Relaxed structures: HfZrPtSe6

Shear strain was applied to HfZrPtSe6 between [11-20] and [1-100]. The strain is the decrease of the right angle between them, in hundredths of a radian. Only the atoms relaxed in the strained cells.

HfZrPtSe6 (P3m1), relaxed in SCAN+rVV10 (VASP):
{"group": "P3m1", "cell": {"a": 3.733, "c": 17.911}, "sites": [["Hf", "1a", 0, 0, 0.3402], ["Pt", "1a", 0, 0, 0.667], ["Se", "1b", "1/3", "2/3", 0.0817], ["Se", "1b", "1/3", "2/3", 0.4271], ["Se", "1b", "1/3", "2/3", 0.7379], ["Se", "1c", "2/3", "1/3", 0.2535], ["Se", "1c", "2/3", "1/3", 0.596], ["Se", "1c", "2/3", "1/3", 0.9037], ["Zr", "1a", 0, 0, 0.9928]]}

HfZrPtSe6 (P3m1), relaxed in HSE06+D3(BJ) (our DFT code):
{"group": "P3m1", "cell": {"a": 3.697, "c": 17.121}, "sites": [["Hf", "1a", 0, 0, 0.3412], ["Pt", "1a", 0, 0, 0.6672], ["Se", "1b", "1/3", "2/3", 0.0843], ["Se", "1b", "1/3", "2/3", 0.4332], ["Se", "1b", "1/3", "2/3", 0.7419], ["Se", "1c", "2/3", "1/3", 0.2493], ["Se", "1c", "2/3", "1/3", 0.5925], ["Se", "1c", "2/3", "1/3", 0.8987], ["Zr", "1a", 0, 0, 0.9915]]}

HfZrPtSe6 (P3m1), relaxed in optB88-vdW (SIESTA):
{"group": "P3m1", "cell": {"a": 3.773, "c": 17.879}, "sites": [["Hf", "1a", 0, 0, 0.3397], ["Pt", "1a", 0, 0, 0.6671], ["Se", "1b", "1/3", "2/3", 0.0826], ["Se", "1b", "1/3", "2/3", 0.4277], ["Se", "1b", "1/3", "2/3", 0.742], ["Se", "1c", "2/3", "1/3", 0.2518], ["Se", "1c", "2/3", "1/3", 0.5922], ["Se", "1c", "2/3", "1/3", 0.9036], ["Zr", "1a", 0, 0, 0.9933]]}

HfZrPtSe6 (P3m1), +1.12% shear strain between [11-20] and [1-100], relaxed in r2SCAN+D3(BJ) (our DFT code):
9
Lattice="1.89 3.2526 0 1.8537 -3.2317 0 0 0 -17.8298" pbc="T T T"
Zr 0.005 0 -17.694
Se 1.877 1.091 -16.106
Se 1.873 -1.07 -13.184
Pt 0 0 -11.897
Se 1.871 1.091 -10.608
Se 1.866 -1.07 -7.631
Hf 3.74 0.021 -6.069
Se 1.868 1.091 -4.51
Se 1.876 -1.07 -1.449

HfZrPtSe6 (P3m1), +1.12% shear strain between [11-20] and [1-100], relaxed in rVV10 (our DFT code):
9
Lattice="1.919 3.3025 0 1.8821 -3.2812 0 0 0 -17.7664" pbc="T T T"
Zr 0.006 0 -17.632
Se 1.908 1.108 -16.018
Se 1.9 -1.086 -13.178
Pt 3.8 0.022 -11.852
Se 1.899 1.108 -10.527
Se 1.894 -1.087 -7.638
Hf 3.796 0.021 -6.049
Se 1.896 1.108 -4.466
Se 1.907 -1.087 -1.472

HfZrPtSe6 (P3m1), +1.12% shear strain between [11-20] and [1-100], relaxed in optB88-vdW (SIESTA):
9
Lattice="1.9049 3.2783 0 1.8683 -3.2572 0 0 0 -17.8791" pbc="T T T"
Zr 0.001 -0.001 -17.759
Se 1.89 1.1 -16.157
Se 1.886 -1.079 -13.259
Pt 3.772 0.021 -11.92
Se 1.885 1.1 -10.581
Se 1.885 -1.078 -7.653
Hf 3.772 0.022 -6.079
Se 1.887 1.1 -4.509
Se 1.889 -1.079 -1.479

HfZrPtSe6 (P3m1), +2.25% shear strain between [11-20] and [1-100], relaxed in r2SCAN+D3(BJ) (our DFT code):
9
Lattice="1.9083 3.2632 0 1.8354 -3.2211 0 0 0 -17.8298" pbc="T T T"
Zr 0.01 0 -17.694
Se 1.883 1.102 -16.106
Se 1.873 -1.06 -13.185
Pt 0 0 -11.897
Se 1.87 1.102 -10.608
Se 1.86 -1.06 -7.631
Hf 3.735 0.042 -6.069
Se 1.863 1.102 -4.51
Se 1.881 -1.06 -1.449

HfZrPtSe6 (P3m1), +2.25% shear strain between [11-20] and [1-100], relaxed in rVV10 (our DFT code):
9
Lattice="1.9376 3.3132 0 1.8635 -3.2705 0 0 0 -17.7664" pbc="T T T"
Zr 0.011 0 -17.632
Se 1.915 1.119 -16.018
Se 1.9 -1.076 -13.178
Pt 3.8 0.043 -11.852
Se 1.898 1.119 -10.526
Se 1.887 -1.076 -7.639
Hf 3.791 0.043 -6.049
Se 1.891 1.119 -4.466
Se 1.913 -1.076 -1.472

HfZrPtSe6 (P3m1), +2.25% shear strain between [11-20] and [1-100], relaxed in HSE06+D3(BJ) (our DFT code):
9
Lattice="1.8847 3.2228 0 1.8126 -3.1812 0 0 0 -17.1147" pbc="T T T"
Zr 0.012 0.001 -16.969
Se 1.86 1.088 -15.382
Se 1.851 -1.047 -12.698
Pt 3.697 0.042 -11.419
Se 1.846 1.088 -10.14
Se 1.835 -1.047 -7.414
Hf 3.69 0.043 -5.841
Se 1.839 1.088 -4.269
Se 1.858 -1.047 -1.442

HfZrPtSe6 (P3m1), +2.25% shear strain between [11-20] and [1-100], relaxed in optB88-vdW (SIESTA):
9
Lattice="1.9234 3.289 0 1.8499 -3.2465 0 0 0 -17.8791" pbc="T T T"
Zr 0.008 -0.001 -17.762
Se 1.897 1.11 -16.159
Se 1.883 -1.068 -13.259
Pt 3.767 0.043 -11.919
Se 1.879 1.111 -10.58
Se 1.881 -1.068 -7.652
Hf 3.77 0.043 -6.077
Se 1.886 1.111 -4.507
Se 1.896 -1.069 -1.481

HfZrPtSe6 (P3m1), +3.38% shear strain between [11-20] and [1-100], relaxed in r2SCAN+D3(BJ) (our DFT code):
9
Lattice="1.9266 3.2738 0 1.8171 -3.2105 0 0 0 -17.8298" pbc="T T T"
Zr 0.015 0.001 -17.693
Se 1.89 1.113 -16.106
Se 1.873 -1.049 -13.185
Pt 3.743 0.063 -11.897
Se 1.869 1.113 -10.608
Se 1.853 -1.05 -7.632
Hf 3.73 0.063 -6.07
Se 1.859 1.112 -4.51
Se 1.887 -1.049 -1.449

HfZrPtSe6 (P3m1), +3.38% shear strain between [11-20] and [1-100], relaxed in rVV10 (our DFT code):
9
Lattice="1.9562 3.324 0 1.8449 -3.2597 0 0 0 -17.7664" pbc="T T T"
Zr 0.016 0 -17.631
Se 1.922 1.13 -16.017
Se 1.901 -1.065 -13.178
Pt 3.799 0.065 -11.853
Se 1.896 1.13 -10.526
Se 1.88 -1.066 -7.639
Hf 3.786 0.064 -6.049
Se 1.886 1.13 -4.466
Se 1.919 -1.066 -1.471

HfZrPtSe6 (P3m1), +3.38% shear strain between [11-20] and [1-100], relaxed in SCAN+rVV10 (VASP):
9
Lattice="1.9212 3.2645 0 1.8119 -3.2014 0 0 0 -17.909" pbc="T T T"
Zr 0.01 0.005 -17.78
Se 1.88 1.115 -16.185
Se 1.872 -1.039 -13.222
Pt 0.004 0.007 -11.952
Se 1.869 1.115 -10.681
Se 1.847 -1.057 -7.642
Hf 3.717 0.049 -6.085
Se 1.855 1.098 -4.533
Se 1.878 -1.04 -1.464

HfZrPtSe6 (P3m1), +3.38% shear strain between [11-20] and [1-100], relaxed in HSE06+D3(BJ) (our DFT code):
9
Lattice="1.9028 3.2332 0 1.7946 -3.1707 0 0 0 -17.1147" pbc="T T T"
Zr 0.016 0.002 -16.968
Se 1.867 1.098 -15.381
Se 1.851 -1.036 -12.699
Pt 3.696 0.062 -11.42
Se 1.844 1.099 -10.141
Se 1.828 -1.037 -7.414
Hf 3.685 0.064 -5.841
Se 1.834 1.098 -4.269
Se 1.864 -1.037 -1.441

HfZrPtSe6 (P3m1), +3.38% shear strain between [11-20] and [1-100], relaxed in optB88-vdW (SIESTA):
9
Lattice="1.9419 3.2996 0 1.8314 -3.2359 0 0 0 -17.8791" pbc="T T T"
Zr 0.017 -0.002 -17.762
Se 1.907 1.12 -16.159
Se 1.885 -1.056 -13.259
Pt 3.768 0.065 -11.919
Se 1.879 1.122 -10.579
Se 1.87 -1.057 -7.652
Hf 3.76 0.065 -6.077
Se 1.875 1.122 -4.507
Se 1.906 -1.059 -1.482
